Crystal record: Pt10In2AsP (Pmmm)

Pt10In2AsP was modelled from Pt10Tl2AsP (Pmmm; itself made from Pt5ZnP by substitution) by replacing Tl by In.

We optimised the atoms and lattice with plane-wave PBEsol in VASP, keeping the symmetry. For comparison we relaxed it with the machine-learned potential PET-OMat-S.

Computing times, on virtual CPUs of a shared server
Method | k-points | One run
PBEsol (VASP) | 8×4×4 | 4.2 min on 2 CPUs
PET-OMat-S | n/a | under 1 s on 1 CPU
One run is the wall time to compute the 14-atom cell from scratch, at fixed geometry with those k-points, plus any analysis of its bands, orbitals and charges, which differs between methods.

The density of states is a broadened average over interpolated bands, and can be 20% or more from the value at the Fermi level itself. The formation energy's elemental references include orthorhombic P.

Method | Formation energy (eV/atom) | Volume per atom (Å³) | Bulk modulus (GPa) | Density of states within 0.4 eV of E_F (states/eV per atom)
PBEsol | −0.405 | 15.86 | n/a | 0.23
PET-OMat-S | −0.391 | 16.49 | 190 | n/a

It has no band gap in PBEsol, and the states at the Fermi level are mainly Pt d.

At 0 K, PET-OMat-S finds no imaginary vibration in a supercell of 28 atoms.

The crystal is orthorhombic (Pmmm). Its primitive cell in extended XYZ format, in Å:
14
Lattice="3.9781 0 0 0 7.0149 0 0 0 7.9549" pbc="T T T"
P 0 3.507 3.977
As 0 3.507 0
Pt 1.989 1.999 0
Pt 1.989 5.016 0
Pt 0 2.051 2.034
Pt 0 4.964 2.034
Pt 0 0 0
Pt 1.989 2.092 3.977
Pt 1.989 4.923 3.977
Pt 0 2.051 5.921
Pt 0 4.964 5.921
Pt 0 0 3.977
In 1.989 0 2.007
In 1.989 0 5.948